Crystal record: Sc2BiNiO6 (R3)

Sc2BiNiO6 was built from Sc2BiFeO6 (R3; itself made from BiFeO3 by substitution) by replacing Fe by Ni.

We optimised the atoms and lattice with plane-wave PBEsol in VASP, keeping the symmetry. For comparison we relaxed it with the machine-learned potential MACE-MPA-0.

Computing times, on virtual CPUs of a shared server
Method | k-points | One run
PBEsol (VASP) | 7×7×7 | 2.8 min on 4 CPUs
MACE-MPA-0 | n/a | under 1 s on 1 CPU
One run is the wall time to compute the 10-atom cell from scratch, at fixed geometry with those k-points, plus any analysis of its bands, orbitals and charges, which differs between methods.

The density of states is a broadened average over interpolated bands, and can be 20% or more from the value at the Fermi level itself. PBEsol often misses the gap of magnetic compounds like this one. The spins were started parallel, and another order may lie lower.

data_Sc2BiNiO6
_symmetry_space_group_name_H-M 'R3'
_symmetry_Int_Tables_number 146
_cell_length_a 5.36
_cell_length_b 5.36
_cell_length_c 14.032
_cell_angle_alpha 90
_cell_angle_beta 90
_cell_angle_gamma 120
loop_
_atom_site_label
_atom_site_fract_x
_atom_site_fract_y
_atom_site_fract_z
O1 0.3067 0.2847 0.1236
O2 0.0892 0.3457 0.2825
Sc1 0 0 0.7233
Sc2 0 0 0.5099
Ni1 0 0 0.2107
Bi1 0 0 0.9918

At 0 K, MACE-MPA-0 finds it unstable, with imaginary vibration in a supercell of 80 atoms (down to 191i cm⁻¹).

Formation energy (eV/atom): PBEsol gives −2.246
Spin moment per atom (μB): PBEsol gives 0.10
Volume per atom (Å³): PBEsol gives 11.64, MACE-MPA-0 gives 12.51
Bulk modulus (GPa): MACE-MPA-0 gives 153
Density of states at E_F (states/eV per atom): PBEsol gives 0.41

It has no band gap in PBEsol, and the states at the Fermi level are mainly Ni d and O p.